Relaxed structures: FeCoHfSi2

Films of FeCoHfSi2 with (100) faces were cut to different thicknesses. Each has the bulk's composition, and bare surfaces. The in-plane lattice was held at the bulk's, and all atoms relaxed.

The (100) surface of FeCoHfSi2 (I-4m2), 3.8 Å film, spin-polarized, relaxed in r2SCAN:
10
Lattice="3.7653 0 0 0 9.3177 0 0 0 14.8751" pbc="T T F"
Si 1.883 0.854 5.663
Fe 0 2.31 5.863
Si 1.883 7.92 6.635
Hf 1.883 5.097 7.289
Co 1.883 2.455 7.353
Co 0 7.114 7.522
Hf 0 0.438 7.586
Si 0 3.261 8.24
Fe 1.883 6.969 9.012
Si 0 5.513 9.212

The (100) surface of FeCoHfSi2 (I-4m2), 3.8 Å film, spin-polarized, relaxed in PBEsol:
10
Lattice="3.75 0 0 0 9.3204 0 0 0 14.8751" pbc="T T F"
Si 1.875 0.997 5.743
Fe 0 2.288 6.159
Si 1.875 7.95 6.525
Hf 1.875 5.062 7.197
Co 0 7.004 7.263
Co 1.875 2.344 7.613
Hf 0 0.402 7.678
Si 0 3.29 8.35
Fe 1.875 6.949 8.716
Si 0 5.657 9.132

The (100) surface of FeCoHfSi2 (I-4m2), 5.6 Å film, relaxed in r2SCAN:
15
Lattice="3.7653 0 0 0 9.3177 0 0 0 16.7501" pbc="T T F"
Si 1.883 1.201 6.371
Si 1.883 8.111 6.394
Fe 0 2.409 6.482
Co 0 6.966 6.54
Hf 1.883 4.612 6.736
Hf 0 0.038 8.375
Co 1.883 2.27 8.375
Si 0 3.446 8.375
Si 0 5.838 8.375
Fe 1.883 7.035 8.375
Hf 1.883 4.612 10.014
Co 0 6.966 10.21
Fe 0 2.409 10.268
Si 1.883 1.201 10.379
Si 1.883 8.111 10.357

The (100) surface of FeCoHfSi2 (I-4m2), 5.6 Å film, relaxed in PBEsol:
15
Lattice="3.75 0 0 0 9.3204 0 0 0 16.7501" pbc="T T F"
Si 1.875 1.203 6.374
Si 1.875 8.119 6.396
Fe 0 2.417 6.484
Co 0 6.962 6.545
Hf 1.875 4.617 6.738
Hf 0 0.026 8.375
Co 1.875 2.263 8.375
Si 0 3.451 8.375
Si 0 5.83 8.375
Fe 1.875 7.037 8.375
Hf 1.875 4.617 10.012
Co 0 6.962 10.205
Fe 0 2.417 10.266
Si 1.875 1.203 10.376
Si 1.875 8.119 10.354

The (100) surface of FeCoHfSi2 (I-4m2), 7.5 Å film, relaxed in r2SCAN:
20
Lattice="3.7653 0 0 0 9.3177 0 0 0 18.6252" pbc="T T F"
Si 1.883 1.251 6.38
Si 1.883 8.124 6.357
Fe 0 2.482 6.518
Co 0 6.961 6.515
Hf 1.883 4.514 6.747
Hf 0 0.016 8.268
Fe 1.883 6.98 8.312
Co 1.883 2.319 8.392
Si 0 5.815 8.373
Si 0 3.467 8.476
Si 1.883 8.126 10.15
Co 0 6.978 10.233
Si 1.883 1.156 10.253
Fe 0 2.321 10.314
Hf 1.883 4.675 10.357
Hf 0 9.173 11.878
Co 1.883 2.302 12.11
Fe 1.883 7.141 12.107
Si 0 5.91 12.245
Si 0 3.465 12.268

The (100) surface of FeCoHfSi2 (I-4m2), 7.5 Å film, relaxed in PBEsol:
20
Lattice="3.75 0 0 0 9.3204 0 0 0 18.6252" pbc="T T F"
Si 1.875 1.264 6.384
Si 1.875 8.14 6.359
Fe 0 2.49 6.539
Co 0 6.965 6.522
Hf 1.875 4.499 6.751
Hf 0 0.017 8.272
Fe 1.875 6.978 8.297
Co 1.875 2.314 8.401
Si 0 5.805 8.374
Si 0 3.47 8.496
Si 1.875 8.13 10.129
Co 0 6.975 10.224
Si 1.875 1.144 10.251
Fe 0 2.318 10.328
Hf 1.875 4.678 10.353
Hf 0 9.159 11.874
Co 1.875 2.304 12.103
Fe 1.875 7.15 12.086
Si 0 5.925 12.241
Si 0 3.48 12.266
